Relaxed structures: BeTi

In BeTi, one Ti atom in 32 was replaced by Cu or Zr. All runs used one cell of 64 atoms, in which the atoms and the lattice relaxed.

BeTi (Pm-3m), relaxed in SOGGA11 (VASP):
{"group": "Pm-3m", "cell": {"a": 2.982}, "sites": [["Be", "1b", 0.5, 0.5, 0.5], ["Ti", "1a", 0, 0, 0]]}

BeTi (Pm-3m), relaxed in r2SCAN+rVV10 (our DFT code):
{"group": "Pm-3m", "cell": {"a": 2.922}, "sites": [["Be", "1b", 0.5, 0.5, 0.5], ["Ti", "1a", 0, 0, 0]]}

BeTi (Pm-3m), relaxed in HSE06 (our DFT code):
{"group": "Pm-3m", "cell": {"a": 2.914}, "sites": [["Be", "1b", 0.5, 0.5, 0.5], ["Ti", "1a", 0, 0, 0]]}

BeTi (Pm-3m), relaxed in HISS (our DFT code):
{"group": "Pm-3m", "cell": {"a": 2.906}, "sites": [["Be", "1b", 0.5, 0.5, 0.5], ["Ti", "1a", 0, 0, 0]]}

Cu substituting for Ti in BeTi (Pm-3m), 1 in 32, spin-polarized, relaxed in r2SCAN (our DFT code):
{"group": "Im-3m", "cell": {"a": 11.687}, "sites": [["Be", "16f", 0.1201, 0.1201, 0.1201], ["Be", "48k", 0.1241, 0.1241, 0.3748], ["Cu", "2a", 0, 0, 0], ["Ti", "6b", 0, 0, 0.5], ["Ti", "8c", 0.25, 0.25, 0.25], ["Ti", "12d", 0, 0.25, 0.5], ["Ti", "12e", 0, 0, 0.2458], ["Ti", "24h", 0, 0.2501, 0.2501]]}

Cu substituting for Ti in BeTi (Pm-3m), 1 in 32, spin-polarized, relaxed in PBEsol (our DFT code) (doubtful):
{"group": "Im-3m", "cell": {"a": 11.601}, "sites": [["Be", "16f", 0.1197, 0.1197, 0.1197], ["Be", "48k", 0.1243, 0.1243, 0.3749], ["Cu", "2a", 0, 0, 0], ["Ti", "6b", 0, 0, 0.5], ["Ti", "8c", 0.25, 0.25, 0.25], ["Ti", "12d", 0, 0.25, 0.5], ["Ti", "12e", 0, 0, 0.2463], ["Ti", "24h", 0, 0.25, 0.25]]}

Cu substituting for Ti in BeTi (Pm-3m), 1 in 32, spin-polarized, relaxed in SOGGA11 (VASP) (doubtful):
{"group": "Im-3m", "cell": {"a": 11.908}, "sites": [["Be", "16f", 0.1205, 0.1205, 0.1205], ["Be", "48k", 0.1244, 0.1244, 0.375], ["Cu", "2a", 0, 0, 0], ["Ti", "6b", 0, 0, 0.5], ["Ti", "8c", 0.25, 0.25, 0.25], ["Ti", "12d", 0, 0.25, 0.5], ["Ti", "12e", 0, 0, 0.2465], ["Ti", "24h", 0, 0.2499, 0.2499]]}

Cu substituting for Ti in BeTi (Pm-3m), 1 in 32, spin-polarized, relaxed in r2SCAN+rVV10 (our DFT code):
{"group": "Im-3m", "cell": {"a": 11.667}, "sites": [["Be", "16f", 0.1202, 0.1202, 0.1202], ["Be", "48k", 0.1241, 0.1241, 0.3748], ["Cu", "2a", 0, 0, 0], ["Ti", "6b", 0, 0, 0.5], ["Ti", "8c", 0.25, 0.25, 0.25], ["Ti", "12d", 0, 0.25, 0.5], ["Ti", "12e", 0, 0, 0.2457], ["Ti", "24h", 0, 0.2501, 0.2501]]}

Zr substituting for Ti in BeTi (Pm-3m), 1 in 32, relaxed in r2SCAN (our DFT code):
{"group": "Im-3m", "cell": {"a": 11.741}, "sites": [["Be", "16f", 0.1279, 0.1279, 0.1279], ["Be", "48k", 0.1243, 0.374, 0.374], ["Ti", "6b", 0, 0, 0.5], ["Ti", "8c", 0.25, 0.25, 0.25], ["Ti", "12d", 0, 0.25, 0.5], ["Ti", "12e", 0, 0, 0.2532], ["Ti", "24h", 0, 0.2491, 0.2491], ["Zr", "2a", 0, 0, 0]]}

Zr substituting for Ti in BeTi (Pm-3m), 1 in 32, relaxed in PBEsol (our DFT code):
{"group": "Im-3m", "cell": {"a": 11.654}, "sites": [["Be", "16f", 0.1279, 0.1279, 0.1279], ["Be", "48k", 0.1243, 0.374, 0.374], ["Ti", "6b", 0, 0, 0.5], ["Ti", "8c", 0.25, 0.25, 0.25], ["Ti", "12d", 0, 0.25, 0.5], ["Ti", "12e", 0, 0, 0.253], ["Ti", "24h", 0, 0.2492, 0.2492], ["Zr", "2a", 0, 0, 0]]}

Zr substituting for Ti in BeTi (Pm-3m), 1 in 32, relaxed in SOGGA11 (VASP):
{"group": "Im-3m", "cell": {"a": 11.953}, "sites": [["Be", "16f", 0.1275, 0.1275, 0.1275], ["Be", "48k", 0.1245, 0.3742, 0.3742], ["Ti", "6b", 0, 0, 0.5], ["Ti", "8c", 0.25, 0.25, 0.25], ["Ti", "12d", 0, 0.25, 0.5], ["Ti", "12e", 0, 0, 0.2525], ["Ti", "24h", 0, 0.2493, 0.2493], ["Zr", "2a", 0, 0, 0]]}

Zr substituting for Ti in BeTi (Pm-3m), 1 in 32, relaxed in r2SCAN+rVV10 (our DFT code):
{"group": "Im-3m", "cell": {"a": 11.721}, "sites": [["Be", "16f", 0.1279, 0.1279, 0.1279], ["Be", "48k", 0.1243, 0.374, 0.374], ["Ti", "6b", 0, 0, 0.5], ["Ti", "8c", 0.25, 0.25, 0.25], ["Ti", "12d", 0, 0.25, 0.5], ["Ti", "12e", 0, 0, 0.2532], ["Ti", "24h", 0, 0.2491, 0.2491], ["Zr", "2a", 0, 0, 0]]}

Zr substituting for Ti in BeTi (Pm-3m), 1 in 32, relaxed in HSE06 (our DFT code):
{"group": "Im-3m", "cell": {"a": 11.689}, "sites": [["Be", "16f", 0.1279, 0.1279, 0.1279], ["Be", "48k", 0.1246, 0.3738, 0.3738], ["Ti", "6b", 0, 0, 0.5], ["Ti", "8c", 0.25, 0.25, 0.25], ["Ti", "12d", 0, 0.25, 0.5], ["Ti", "12e", 0, 0, 0.2535], ["Ti", "24h", 0, 0.2491, 0.2491], ["Zr", "2a", 0, 0, 0]]}
